Relaxed structures: Ga2CO

Superlattices of Ga2CO and Al2CO were built with (0001) interfaces. Each has n planes of Ga and then n of Al, and n was varied. Indices refer to the conventional cell of the ordered crystal (R3m). On the cubic axes of the simpler crystal in which C and O aren't told apart, (0001) is of the type {111}. Each stands free: its atoms and lattice relaxed, so the two kinds of layer share one in-plane lattice. The two pure crystals are given unstrained, in the same structure.

AlGaCO (R3m), 2 + 2 superlattice, relaxed in PBEsol:
{"group": "R3m", "cell": {"a": 3.261, "c": 30.992}, "sites": [["Al", "3a", 0, 0, 0.2538], ["Al", "3a", 0, 0, 0.9965], ["C", "3a", 0, 0, 0.4361], ["C", "3a", 0, 0, 0.9357], ["Ga", "3a", 0, 0, 0.4981], ["Ga", "3a", 0, 0, 0.7552], ["O", "3a", 0, 0, 0.1896], ["O", "3a", 0, 0, 0.6851]]}

AlGaCO (P3m1), 3 + 3 superlattice, relaxed in PBEsol:
{"group": "P3m1", "cell": {"a": 3.257, "c": 15.491}, "sites": [["Al", "1a", 0, 0, 0.99], ["Al", "1b", "1/3", "2/3", 0.8409], ["Al", "1c", "2/3", "1/3", 0.6684], ["C", "1a", 0, 0, 0.868], ["C", "1b", "1/3", "2/3", 0.2025], ["C", "1c", "2/3", "1/3", 0.5456], ["Ga", "1a", 0, 0, 0.515], ["Ga", "1b", "1/3", "2/3", 0.3274], ["Ga", "1c", "2/3", "1/3", 0.1749], ["O", "1a", 0, 0, 0.3759], ["O", "1b", "1/3", "2/3", 0.7088], ["O", "1c", "2/3", "1/3", 0.0326]]}

AlGaCO (R3m), 4 + 4 superlattice, relaxed in PBEsol:
{"group": "R3m", "cell": {"a": 3.262, "c": 61.876}, "sites": [["Al", "3a", 0, 0, 0.0029], ["Al", "3a", 0, 0, 0.122], ["Al", "3a", 0, 0, 0.3738], ["Al", "3a", 0, 0, 0.7507], ["C", "3a", 0, 0, 0.0333], ["C", "3a", 0, 0, 0.283], ["C", "3a", 0, 0, 0.531], ["C", "3a", 0, 0, 0.781], ["Ga", "3a", 0, 0, 0.2519], ["Ga", "3a", 0, 0, 0.5], ["Ga", "3a", 0, 0, 0.6234], ["Ga", "3a", 0, 0, 0.8717], ["O", "3a", 0, 0, 0.1541], ["O", "3a", 0, 0, 0.4063], ["O", "3a", 0, 0, 0.6586], ["O", "3a", 0, 0, 0.9062]]}

Al2CO (R3m), relaxed in PBEsol:
{"group": "R3m", "cell": {"a": 3.231, "c": 15.124}, "sites": [["Al", "3a", 0, 0, 0.0044], ["Al", "3a", 0, 0, 0.4917], ["C", "3a", 0, 0, 0.1284], ["O", "3a", 0, 0, 0.6255]]}
